Relaxed structures: MoP2

The crystal structure of MoP2 was changed from C2/m to pyrite or Cmc21. The composition was held, and the atoms and the lattice relaxed within each structure's symmetry.

MoP2 (C2/m), relaxed in MS1 (VASP):
{"group": "C2/m", "cell": {"a": 8.492, "b": 3.154, "c": 7.476, "beta": 119.35}, "sites": [["Mo", "4i", 0.159, 0, 0.207], ["P", "4i", 0.1008, 0.5, 0.9022], ["P", "4i", 0.1366, 0, 0.524]]}

MoP2 (C2/m), relaxed in vdW-DF-cx (SIESTA):
{"group": "C2/m", "cell": {"a": 8.531, "b": 3.152, "c": 7.47, "beta": 119.24}, "sites": [["Mo", "4i", 0.1576, 0, 0.2056], ["P", "4i", 0.1011, 0.5, 0.8996], ["P", "4i", 0.1393, 0, 0.5255]]}

MoP2 (Pa-3), spin-polarized, unstable to distortion according to a learned potential, relaxed in HSE06 (our DFT code):
{"group": "Pa-3", "cell": {"a": 5.996}, "sites": [["Mo", "4a", 0, 0, 0], ["P", "8c", 0.1042, 0.6042, 0.8958]]}

MoP2 (Pa-3), spin-polarized, unstable to distortion according to a learned potential, relaxed in vdW-DF-cx (SIESTA):
{"group": "Pa-3", "cell": {"a": 5.952}, "sites": [["Mo", "4a", 0, 0, 0], ["P", "8c", 0.1091, 0.6091, 0.8909]]}

MoP2 (Cmc21), relaxed in MS1 (VASP):
{"group": "Cmc2_1", "cell": {"a": 3.156, "b": 11.175, "c": 4.982}, "sites": [["Mo", "4a", 0, 0.0931, 0.4997], ["P", "4a", 0, 0.2993, 0.6962], ["P", "4a", 0, 0.4304, 0.3819]]}

MoP2 (Cmc21), relaxed in vdW-DF-cx (SIESTA):
{"group": "Cmc2_1", "cell": {"a": 3.142, "b": 11.218, "c": 4.994}, "sites": [["Mo", "4a", 0, 0.0932, 0.4986], ["P", "4a", 0, 0.2967, 0.6988], ["P", "4a", 0, 0.4302, 0.3803]]}
